Relaxed structures: Pb2CGe

Films of Pb2CGe with (11-20) faces were cut to different thicknesses. Each has the bulk's composition, and bare surfaces. Indices refer to the conventional cell of the ordered crystal (R3m). The in-plane lattice was held at the bulk's, and all atoms relaxed.

The (11-20) surface of Pb2CGe (R3m), 8.1 Å film, relaxed in PBEsol (Quantum ESPRESSO) (doubtful: the cells may differ in a second way, such as a distortion that only some of them made, so their differences needn't come from the stated change):
16
Lattice="7.3509 0.0016 0 -2.2282 6.644 0 0 0 19.0746" pbc="T T F"
Pb 6.29 0.021 5.872
Pb 5.762 3.451 7.043
Ge 1.328 1.657 7.201
C 4.131 4.987 7.524
C 5.124 1.282 7.564
Ge 3.415 0.58 7.968
Pb 1.994 4.366 8.179
Pb 6.816 0.273 8.865
Pb 5.702 3.595 10.21
Pb 3.108 1.044 10.896
Ge 2.301 3.902 11.107
C 4.01 4.604 11.51
C 5.246 1.665 11.551
Ge 0.214 4.979 11.873
Pb 6.876 0.129 12.031
Pb 5.176 3.343 13.203
